Relaxed structures: MnIr2Al4

The outermost plane of Al on both faces of a (0001) film of MnIr2Al4 was replaced by Ga, In or Sn. The film has 14 atoms in its cell. They relaxed, at the in-plane lattice that an earlier step gave it.

A (0001) film of MnIr2Al4, about 13 Å thick (on the ordered crystal's own axes), spin-polarized, relaxed in PBEsol (our DFT code):
14
Lattice="4.2124 0 0 -2.1062 3.6481 0 0 0 24.9596" pbc="T T F"
Al 0 2.432 6.641
Ir 0 0 7.596
Al 2.106 1.216 8.006
Mn 0 2.432 9.192
Al 0 0 10.196
Ir 2.106 1.216 10.669
Al 0 2.432 11.781
Al 2.106 1.216 13.179
Ir 0 2.432 14.291
Al 0 0 14.764
Mn 2.106 1.216 15.768
Al 0 2.432 16.954
Ir 0 0 17.363
Al 2.106 1.216 18.318

A (0001) film of MnIr2Al4, about 13 Å thick (on the ordered crystal's own axes), spin-polarized, relaxed in r2SCAN (VASP):
14
Lattice="4.2124 0 0 -2.1062 3.6481 0 0 0 24.9596" pbc="T T F"
Al 0 2.432 6.579
Ir 0 0 7.55
Al 2.106 1.216 7.935
Mn 0 2.432 9.154
Al 0 0 10.198
Ir 2.106 1.216 10.663
Al 0 2.432 11.784
Al 2.106 1.216 13.175
Ir 0 2.432 14.297
Al 0 0 14.762
Mn 2.106 1.216 15.806
Al 0 2.432 17.025
Ir 0 0 17.41
Al 2.106 1.216 18.381

A (0001) film of MnIr2Al4, about 13 Å thick (on the ordered crystal's own axes), with Ga for the outermost Al, spin-polarized, relaxed in PBEsol (our DFT code):
14
Lattice="4.2124 0 0 -2.1062 3.6481 0 0 0 24.6773" pbc="T T F"
Ga 0 2.432 6.463
Ir 0 0 7.465
Al 2.106 1.216 7.873
Mn 0 2.432 9.042
Al 0 0 10.055
Ir 2.106 1.216 10.531
Al 0 2.432 11.637
Al 2.106 1.216 13.041
Ir 0 2.432 14.146
Al 0 0 14.622
Mn 2.106 1.216 15.635
Al 0 2.432 16.805
Ir 0 0 17.212
Ga 2.106 1.216 18.215

A (0001) film of MnIr2Al4, about 13 Å thick (on the ordered crystal's own axes), with Ga for the outermost Al, spin-polarized, relaxed in r2SCAN (VASP):
14
Lattice="4.2124 0 0 -2.1062 3.6481 0 0 0 24.6773" pbc="T T F"
Ga 0 2.432 6.402
Ir 0 0 7.427
Al 2.106 1.216 7.808
Mn 0 2.432 9.012
Al 0 0 10.059
Ir 2.106 1.216 10.527
Al 0 2.432 11.642
Al 2.106 1.216 13.035
Ir 0 2.432 14.15
Al 0 0 14.619
Mn 2.106 1.216 15.665
Al 0 2.432 16.869
Ir 0 0 17.251
Ga 2.106 1.216 18.275

A (0001) film of MnIr2Al4, about 13 Å thick (on the ordered crystal's own axes), with In for the outermost Al, spin-polarized, relaxed in PBEsol (our DFT code):
14
Lattice="4.2124 0 0 -2.1062 3.6481 0 0 0 24.6773" pbc="T T F"
In 0 2.432 6.136
Ir 0 0 7.441
Al 2.106 1.216 7.926
Mn 0 2.432 8.996
Al 0 0 10.036
Ir 2.106 1.216 10.541
Al 0 2.432 11.623
Al 2.106 1.216 13.054
Ir 0 2.432 14.136
Al 0 0 14.641
Mn 2.106 1.216 15.682
Al 0 2.432 16.751
Ir 0 0 17.237
In 2.106 1.216 18.541

A (0001) film of MnIr2Al4, about 13 Å thick (on the ordered crystal's own axes), with In for the outermost Al, spin-polarized, relaxed in r2SCAN (VASP):
14
Lattice="4.2124 0 0 -2.1062 3.6481 0 0 0 24.6773" pbc="T T F"
In 0 2.432 6.06
Ir 0 0 7.401
Al 2.106 1.216 7.88
Mn 0 2.432 8.966
Al 0 0 10.035
Ir 2.106 1.216 10.534
Al 0 2.432 11.629
Al 2.106 1.216 13.048
Ir 0 2.432 14.144
Al 0 0 14.642
Mn 2.106 1.216 15.711
Al 0 2.432 16.797
Ir 0 0 17.276
In 2.106 1.216 18.617

A (0001) film of MnIr2Al4, about 13 Å thick (on the ordered crystal's own axes), with Sn for the outermost Al, spin-polarized, relaxed in PBEsol (our DFT code):
14
Lattice="4.2124 0 0 -2.1062 3.6481 0 0 0 24.6773" pbc="T T F"
Sn 0 2.432 6.147
Ir 0 0 7.458
Al 2.106 1.216 7.962
Mn 0 2.432 9.003
Al 0 0 10.027
Ir 2.106 1.216 10.543
Al 0 2.432 11.614
Al 2.106 1.216 13.063
Ir 0 2.432 14.134
Al 0 0 14.65
Mn 2.106 1.216 15.674
Al 0 2.432 16.715
Ir 0 0 17.219
Sn 2.106 1.216 18.53

A (0001) film of MnIr2Al4, about 13 Å thick (on the ordered crystal's own axes), with Sn for the outermost Al, spin-polarized, relaxed in r2SCAN (VASP):
14
Lattice="4.2124 0 0 -2.1062 3.6481 0 0 0 24.6773" pbc="T T F"
Sn 0 2.432 6.012
Ir 0 0 7.428
Al 2.106 1.216 7.878
Mn 0 2.432 8.956
Al 0 0 10.028
Ir 2.106 1.216 10.53
Al 0 2.432 11.625
Al 2.106 1.216 13.052
Ir 0 2.432 14.147
Al 0 0 14.649
Mn 2.106 1.216 15.721
Al 0 2.432 16.799
Ir 0 0 17.249
Sn 2.106 1.216 18.665
